Crystal record: HfFeS2 (P-31m)

This crystal was derived from TiS (P63/mmc) by replacing Ti by Hf, then replacing 50% of the Hf by Fe in an ordered pattern.

Method
Structure relaxed by r2SCAN in our DFT code. Relaxed separately: the hybrid HSE06 (our DFT code) and PBEsol (our DFT code).

Computing times, on virtual CPUs of a shared AMD EPYC server
Method | k-points | One run
r2SCAN (our DFT code) | 7×7×5 | 2.4 min on 1 CPU
r2SCAN (VASP) | 7×7×5 | not given
PBEsol (our DFT code) | 7×7×5 | 67 s on 1 CPU
rSCAN (VASP) | 7×7×5 | not given
HSE06 (our DFT code) | 7×7×5 | 1.9 min on 16 CPUs
PBEsol+DMFT (w2dynamics) | 6×6×6 | not given
One run is the wall time to compute the 12-atom cell from scratch, at fixed geometry with those k-points, plus any analysis of its bands, orbitals and charges, which differs between methods. DMFT's k-points and times are for primitive cells, which can have fewer atoms, and one run covers its bands and all the iterations of its loop.

A machine-learned potential finds that this structure, once disturbed, distorts and gains at least 70 meV per atom. r2SCAN tends to overstate a metal's moments. The formation energy's elemental references include the S8 molecule. HSE06 tends to make a metal's bands too wide and its moments too large, so a GGA is often nearer to measurement. The density of states is a broadened average over interpolated bands, and can be 20% or more from the value at the Fermi level itself. Bulk HfFeS2 was computed with parallel spins. At its relaxed geometry under PBEsol, the lower of two antiparallel starts ends about 55 meV per magnetic atom lower, so the moment, gap and stability given are not the ground state's.

Structure
{"space_group": "P-31m (No. 162)", "abc_angstrom": [6.002, 6.002, 6.276], "angles": [90, 90, 120], "sites": [["S", "6k", 0, 0.3366, 0.2452], ["Fe", "2c", 0.3333, 0.6667, 0], ["Hf", "1a", 0, 0, 0], ["Hf", "2d", 0.3333, 0.6667, 0.5], ["Fe", "1b", 0, 0, 0.5]]}

Properties
Property | Method and value
Formation energy (eV/atom) | r2SCAN gives −0.980, HSE06 gives −1.005, PBEsol gives −0.901
Spin moment per atom (μB) | r2SCAN gives 0.61, HSE06 gives 0.50, PBEsol gives 0.56
Volume per atom (Å³) | r2SCAN gives 16.32, HSE06 gives 16.61, PBEsol gives 15.42
Density of states within 0.4 eV of E_F (states/eV per atom) | r2SCAN gives 0.61, HSE06 gives 0.28, PBEsol gives 0.71

It has no band gap in r2SCAN, and the states at the Fermi level are mainly Fe d and Hf d. It has none in HSE06 either. Dynamical mean-field theory (PBEsol+DMFT in w2dynamics; U = 6.6 eV and J = 0.82 eV on Fe d; a static U of 3 eV on S p) describes the paramagnet at 600 K. Such results depend on U and J, and some true Mott insulators stay metals. The paramagnet is a bad metal, in which d electrons of Fe scatter too strongly to form quasiparticles, so it has no mass enhancement. It has unscreened d moments of up to 2.5 μB.

Stability
At 0 K, r2SCAN finds it unstable in this magnetic order.